Relaxed structures: Ca4Se3

Films of Ca4Se3 with (10-11) faces were cut to different thicknesses. Each has the bulk's composition, and bare surfaces. The in-plane lattice was held at the bulk's, and all atoms relaxed.

The (10-11) surface of Ca4Se3 (R-3m), 3.5 Å film, relaxed in r2SCAN (VASP):
7
Lattice="13.8174 0.0001 0 -0.6261 4.1119 0 0 0 15.6609" pbc="T T F"
Ca 5.639 2.962 6.694
Se 8.542 3.404 7.236
Ca 2.361 0.36 7.635
Se 0 2.104 7.83
Ca 11.456 3.848 8.026
Se 5.276 0.803 8.424
Ca 8.178 1.245 8.967

The (10-11) surface of Ca4Se3 (R-3m), 3.5 Å film, relaxed in PBEsol (VASP):
7
Lattice="13.6469 0 0 -0.6184 4.0614 0 0 0 15.6609" pbc="T T F"
Ca 5.561 2.924 6.706
Se 8.428 3.361 7.222
Ca 2.339 0.356 7.673
Se 0 2.078 7.83
Ca 11.308 3.799 7.988
Se 5.219 0.795 8.439
Ca 8.086 1.231 8.955

The (10-11) surface of Ca4Se3 (R-3m), 7.1 Å film, relaxed in r2SCAN (VASP):
14
Lattice="13.8174 0.0001 0 -0.6261 4.1119 0 0 0 19.2049" pbc="T T F"
Se 10.331 3.677 6.294
Ca 2.409 0.367 7.04
Ca 9.139 1.391 7.103
Se 0.48 2.177 7.823
Ca 12.004 3.931 8.527
Ca 5.355 2.919 8.575
Se 3.897 0.593 9.403
Se 10.547 1.606 9.802
Ca 8.462 3.392 10.63
Ca 1.813 2.38 10.677
Se 0.146 0.022 11.382
Ca 5.304 0.808 12.102
Ca 12.034 1.832 12.165
Se 3.486 2.634 12.911

The (10-11) surface of Ca4Se3 (R-3m), 7.1 Å film, relaxed in PBEsol (VASP):
14
Lattice="13.6469 0 0 -0.6184 4.0614 0 0 0 19.2049" pbc="T T F"
Se 10.196 3.63 6.329
Ca 2.413 0.367 7.068
Ca 8.997 1.37 7.137
Se 0.486 2.152 7.844
Ca 11.861 3.884 8.543
Ca 5.299 2.885 8.588
Se 3.851 0.586 9.427
Se 10.414 1.586 9.778
Ca 8.348 3.349 10.617
Ca 1.786 2.35 10.662
Se 0.132 0.02 11.361
Ca 5.268 0.802 12.068
Ca 11.853 1.805 12.137
Se 3.451 2.603 12.876

The (10-11) surface of Ca4Se3 (R-3m), 10.6 Å film, relaxed in r2SCAN (VASP):
21
Lattice="13.8174 0.0001 0 -0.6261 4.1119 0 0 0 22.749" pbc="T T F"
Se 10.763 3.742 6.259
Ca 2.778 0.423 6.922
Ca 9.605 1.462 7.127
Se 0.815 2.228 7.719
Ca 5.719 2.974 8.405
Ca 12.334 3.982 8.559
Se 4.249 0.647 9.368
Se 10.886 1.657 9.839
Ca 2.049 2.416 10.407
Ca 8.824 3.447 10.762
Se 0.626 0.095 11.375
Ca 5.619 0.856 11.987
Ca 12.394 1.887 12.342
Se 3.557 2.645 12.91
Se 10.195 3.656 13.381
Ca 2.109 0.321 14.19
Ca 8.724 1.328 14.344
Se -0.189 2.075 15.03
Ca 4.838 2.84 15.622
Ca 11.666 3.88 15.827
Se 3.681 0.56 16.49

The (10-11) surface of Ca4Se3 (R-3m), 10.6 Å film, relaxed in PBEsol (VASP):
21
Lattice="13.6469 0 0 -0.6184 4.0614 0 0 0 22.749" pbc="T T F"
Se 10.628 3.696 6.321
Ca 2.763 0.421 6.968
Ca 9.469 1.442 7.192
Se 0.801 2.2 7.747
Ca 5.659 2.939 8.433
Ca 12.183 3.933 8.605
Se 4.201 0.64 9.396
Se 10.748 1.636 9.862
Ca 2.024 2.386 10.411
Ca 8.698 3.402 10.77
Se 0.618 0.094 11.375
Ca 5.568 0.848 11.979
Ca 12.241 1.864 12.338
Se 3.517 2.613 12.888
Se 10.064 3.61 13.353
Ca 2.083 0.317 14.144
Ca 8.606 1.31 14.316
Se -0.182 2.05 15.002
Ca 4.796 2.808 15.557
Ca 11.503 3.829 15.781
Se 3.637 0.554 16.428
